Tetragonal Fe2CuAl2Ga from first principles

This crystal was built from Fe2CuAl3 (P4/mmm) by replacing 33.3% of the Al by Ga in an ordered pattern.

The geometry is from PBEsol (GPAW, 550 eV cutoff) under symmetry constraints. Values from the machine-learned potential SevenNet-0 follow a separate relaxation.

Computing times, on virtual CPUs of a shared AMD EPYC server
Method | k-points | One run
PBEsol (GPAW) | 8×8×8 | 15 min on 8 CPUs
SevenNet-0 | n/a | 1.8 s on 1 CPU
One run is the wall time to compute the 12-atom cell from scratch, at fixed geometry with those k-points, plus any analysis of its bands, orbitals and charges, which differs between methods.

The density of states is a broadened average over interpolated bands, and can be 20% or more from the value at the Fermi level itself. The spins were started parallel, and another order may lie lower.

data_Fe2CuAl2Ga
_symmetry_space_group_name_H-M 'I4/mmm'
_symmetry_Int_Tables_number 139
_cell_length_a 4.123
_cell_length_b 4.123
_cell_length_c 17.044
_cell_angle_alpha 90
_cell_angle_beta 90
_cell_angle_gamma 90
loop_
_atom_site_label
_atom_site_fract_x
_atom_site_fract_y
_atom_site_fract_z
Al1 0 0 0.5
Al2 0 0 0
Al3 0 0 0.3414
Ga1 0 0 0.1603
Fe1 0 0.5 0.0839
Cu1 0 0.5 0.25

At 0 K, SevenNet-0 finds it unstable, with imaginary vibration in a supercell of 48 atoms (down to 36i cm⁻¹).

Property | Method and value
Formation energy (eV/atom) | PBEsol gives −0.253, SevenNet-0 gives −0.261
Spin moment per atom (μB) | PBEsol gives 0.05
Volume per atom (Å³) | PBEsol gives 12.07, SevenNet-0 gives 12.28
Bulk modulus (GPa) | SevenNet-0 gives 134
Density of states within 0.4 eV of E_F (states/eV per atom) | PBEsol gives 0.83

It has no band gap in PBEsol, and the states at the Fermi level are mainly Fe d.